Relaxed structures: Ge5Si2C

In Ge5Si2C, one Ge atom in 20 (site 3 of 5) was replaced by P, As or Sb. All runs used one cell of 32 atoms, in which the atoms and the lattice relaxed.

P substituting for Ge (site 3 of 5) in Ge5Si2C (Pm), 1 in 20, relaxed in r2SCAN:
32
Lattice="0 -7.6493 0 4.3209 3.8247 6.1412 -8.6785 0 6.1669" pbc="T T T"
Si -0.015 -3.825 2.319
Si -0.036 0 2.284
Ge -1.068 -5.739 3.104
Ge -4.38 -3.825 3.112
Ge -1.068 -1.91 3.104
Ge 2.105 0 3.12
Si -7.363 -5.738 5.497
Ge -4.502 -3.825 5.55
Ge 1.937 -3.825 5.535
Si -7.363 -1.912 5.497
Si -0.817 -1.829 5.482
Ge -4.559 0 5.475
Si -0.817 1.829 5.482
P 1.878 0 5.553
Ge -2.012 -3.825 6.137
C 1.033 -1.61 6.12
Ge -8.606 0 6.137
Ge -2.181 0 6.149
Ge 4.304 0 6.147
C 1.033 1.61 6.12
C -5.522 -5.735 6.18
C -5.522 -1.914 6.18
Ge 1.06 -1.839 8.196
Ge 1.06 1.839 8.196
Ge -5.456 -5.739 8.258
Ge -5.456 -1.91 8.258
Si -2.189 -3.825 8.437
Si -2.203 0 8.453
Ge -0.001 -3.825 9.112
Ge -6.515 -3.825 9.227
Ge -3.24 -1.913 9.255
Ge -3.24 1.913 9.255

P substituting for Ge (site 3 of 5) in Ge5Si2C (Pm), 1 in 20, relaxed in PBEsol:
32
Lattice="0 -7.6401 0 4.3119 3.8201 6.1366 -8.6453 0 6.1518" pbc="T T T"
Si -0.01 -3.82 2.31
Si -0.04 0 2.266
Ge -1.064 -5.732 3.106
Ge -4.363 -3.82 3.123
Ge 2.163 -3.82 3.079
Ge -1.064 -1.908 3.106
Ge 2.098 0 3.12
Si -7.322 -5.731 5.49
Si -7.322 -1.909 5.49
Si -0.793 -1.82 5.479
Ge -4.566 0 5.471
P 1.879 0 5.544
Si -0.793 1.82 5.479
Ge -4.497 -3.82 5.563
Ge 1.892 -3.82 5.558
Ge -1.991 -3.82 6.111
C 1.045 -1.59 6.111
Ge -2.18 0 6.124
Ge 4.294 0 6.13
C 1.045 1.59 6.111
C -5.489 -5.729 6.17
C -5.489 -1.911 6.17
Ge -5.434 -5.732 8.235
Ge -5.434 -1.908 8.235
Ge 1.062 -1.829 8.172
Ge 1.062 1.829 8.172
Si -2.176 -3.82 8.414
Si -2.188 0 8.43
Ge 0.014 -3.82 9.098
Ge -3.22 -1.911 9.246
Ge -3.22 1.911 9.246
Ge -4.276 -3.82 12.238

As substituting for Ge (site 3 of 5) in Ge5Si2C (Pm), 1 in 20, relaxed in r2SCAN:
32
Lattice="0.0593 -7.6963 -0.0343 4.2962 3.8421 6.1617 -8.7393 0.0947 6.2062" pbc="T T T"
Si -0.033 -3.823 2.262
Si -0.017 0.027 2.346
Ge -1.032 -5.741 3.117
Ge 2.134 -3.886 3.053
Ge -1.09 -1.896 3.09
Si -7.321 -5.759 5.527
Ge -4.572 -3.762 5.511
Ge 1.929 -3.798 5.534
Si -7.419 -1.863 5.526
Si -0.838 -1.889 5.487
As 1.997 -0.211 5.507
Ge -4.565 0.081 5.572
Si -0.923 2.075 5.553
C 1.047 -1.993 6.12
C -5.501 -5.734 6.212
Ge -8.607 -3.864 6.158
Ge -2.188 -3.752 6.161
C -5.569 -1.871 6.18
Ge -8.711 0.059 6.229
Ge -2.106 0.066 6.172
C 0.758 2.434 6.317
Ge -5.491 -1.909 8.235
Ge 1.051 -1.887 8.226
Ge -5.474 -5.716 8.289
Ge 0.965 2.059 8.261
Si -2.218 -3.784 8.467
Si -2.246 0.05 8.481
Ge -0.06 0.062 9.187
Ge -0.067 -3.76 9.263
Ge -3.28 -1.874 9.293
Ge -6.562 -0.016 9.252
Ge -3.304 1.98 9.3

As substituting for Ge (site 3 of 5) in Ge5Si2C (Pm), 1 in 20, relaxed in PBEsol:
32
Lattice="0.0614 -7.6909 -0.0325 4.2852 3.8368 6.1585 -8.7032 0.096 6.1925" pbc="T T T"
Si -0.035 -3.813 2.246
Si -0.011 0.035 2.338
Ge -4.341 -7.592 3.111
Ge -1.025 -5.733 3.12
Ge 2.13 -3.892 3.059
Ge -1.081 -1.89 3.094
Si -7.27 -5.761 5.524
Ge -4.576 -3.758 5.513
Ge 1.919 -3.784 5.539
Si -7.377 -1.865 5.521
Si -0.812 -1.893 5.489
As 1.972 -0.194 5.525
Ge -4.561 0.082 5.583
Si -0.908 2.075 5.553
Ge -8.572 -3.869 6.125
Ge -2.184 -3.747 6.136
C 1.06 -1.989 6.112
Ge -2.093 0.062 6.143
C -5.46 -5.733 6.206
C -5.535 -1.871 6.165
Ge -8.676 0.057 6.204
C 0.753 2.453 6.321
Ge -5.466 -1.917 8.208
Ge 1.053 -1.89 8.202
Ge 0.963 2.059 8.245
Ge -5.45 -5.72 8.269
Si -2.203 -3.786 8.446
Si -2.231 0.046 8.458
Ge -0.045 0.058 9.186
Ge -3.26 -1.877 9.29
Ge -6.522 -0.029 9.253
Ge -3.283 1.972 9.293

Sb substituting for Ge (site 3 of 5) in Ge5Si2C (Pm), 1 in 20, relaxed in r2SCAN:
32
Lattice="0 -7.6892 0 4.3513 3.8446 6.1751 -8.7721 0 6.2239" pbc="T T T"
Si -0.029 -3.845 2.314
Si -0.029 0 2.32
Ge -1.086 -5.765 3.123
Ge 2.142 -3.845 3.08
Ge -1.086 -1.924 3.123
Si -7.393 -5.801 5.545
Ge -4.602 -3.845 5.533
Si -0.894 -1.979 5.531
Si -7.393 -1.888 5.545
Si -0.894 1.979 5.531
Ge 1.934 -3.845 5.557
Ge -4.562 0 5.582
Sb 1.952 0 5.574
C -5.552 -5.774 6.209
Ge -8.558 -3.845 6.236
Ge -2.213 -3.845 6.202
C 0.936 -2.132 6.223
C -5.552 -1.915 6.209
Ge -8.734 0 6.225
Ge -2.111 0 6.189
C 0.936 2.132 6.223
Ge -5.503 -5.735 8.283
Ge -5.503 -1.954 8.283
Ge 1.024 -1.971 8.297
Ge 1.024 1.971 8.297
Si -2.242 -3.845 8.516
Si -2.229 0 8.505
Ge -6.588 0 9.166
Ge -0.045 0 9.228
Ge -0.085 -3.845 9.311
Ge -3.285 -1.92 9.322
Ge -3.285 1.92 9.322

Sb substituting for Ge (site 3 of 5) in Ge5Si2C (Pm), 1 in 20, relaxed in PBEsol:
32
Lattice="0 -7.6799 0 4.3418 3.84 6.1636 -8.7509 0 6.2109" pbc="T T T"
Si -0.036 -3.84 2.297
Si -0.027 0 2.316
Ge -1.086 -5.758 3.123
Ge 2.133 -3.84 3.076
Ge -1.086 -1.922 3.123
Ge -4.427 0 3.143
Si -7.364 -5.796 5.537
Ge -4.614 -3.84 5.53
Si -0.877 -1.984 5.525
Si -7.364 -1.884 5.537
Si -0.877 1.984 5.525
Ge 1.925 -3.84 5.55
Ge -4.563 0 5.589
Sb 1.922 0 5.586
C -5.53 -5.767 6.196
Ge -8.543 -3.84 6.205
Ge -2.22 -3.84 6.178
C 0.941 -2.143 6.212
C -5.53 -1.912 6.196
Ge -8.713 0 6.205
Ge -2.098 0 6.16
C 0.941 2.143 6.212
Ge -5.488 -5.726 8.258
Ge -5.488 -1.954 8.258
Ge 1.022 -1.975 8.271
Ge 1.022 1.975 8.271
Si -2.237 -3.84 8.493
Si -2.222 0 8.478
Ge -6.566 0 9.16
Ge -0.038 0 9.212
Ge -3.276 -1.917 9.308
Ge -3.276 1.917 9.308
